Crystal record: In3P2As (P-4m2)

The starting structure is that of InP (F-43m), with 1/3 of the P replaced by As in one ordered arrangement.

Method
Our DFT code relaxed the cell in r2SCAN, with our DFT code's soft PAW datasets, plane waves to 500 eV, Gaussian smearing of 0.02 eV. That geometry also served for the hybrid HSE06 (VASP).

Computing times, on virtual CPUs of a shared AMD EPYC server
Method | k-points | One run
r2SCAN (our DFT code) | 6×6×2 | 62 s on 1 CPU
SCAN+rVV10 (VASP) | 6×6×2 | not given
HSE12 (our DFT code) | 3×3×1 | 48 s on 1 CPU
HSE06 (VASP) | 3×3×1 | not given
One run is the wall time to compute the 12-atom cell from scratch, at fixed geometry with those k-points, plus any analysis of its bands, orbitals and charges, which differs between methods.

The formation energy's elemental references include orthorhombic P. For the thermal conductivity, force constants were fitted to randomly displaced supercells, with k-meshes of their own, for the phonons' Boltzmann equation with three-phonon, four-phonon and isotope scattering. The crystal is perfect, ordered and at its 0 K volume, and conduction and scattering by electrons are left out. With r2SCAN or PBEsol, half of about 90 measured crystals came within a fifth and nine in ten within a factor of 2, not counting the softest and most anharmonic, for which no value is given. A random alloy can conduct several times less than an ordered one, and tens of times less if its masses differ widely. A learned potential lacks long-range dipole forces, and is typically 10 to 25% from DFT.

Structure
The crystal is tetragonal (P-4m2). Its primitive cell in POSCAR format:
In3P2As
1.0
4.2257 0 0
0 4.2257 0
0 0 17.9013
P As In
4 2 6
Direct
0.5 0.5 0.8371
0 0 0
0.5 0.5 0.1629
0.5 0.5 0.5
0 0 0.3314
0 0 0.6686
0.5 0 0.5817
0 0.5 0.7556
0.5 0 0.9186
0 0.5 0.0814
0.5 0 0.2444
0 0.5 0.4183

Stability
At 0 K, r2SCAN finds no imaginary vibration at the zone centre.

Properties
Property | Method and value
Band gap (eV) | r2SCAN gives 0.68, HSE06 gives 1.04
Formation energy (eV/atom) | r2SCAN gives −0.376
Volume per atom (Å³) | r2SCAN gives 26.64
Mean lattice thermal conductivity at 300 K (W/(m K)) | r2SCAN gives 31.7

In r2SCAN the gap is direct; the valence edge is mainly P p and As p; the conduction edge is mainly In s and P s. Local-orbital PBEsol in the program CP2K disagrees on the band gap, giving 0.14 eV. PBEsol in our DFT code disagrees on the band gap, giving 0.22 eV. mBJ in the program VASP has no result, as it failed a test of convergence.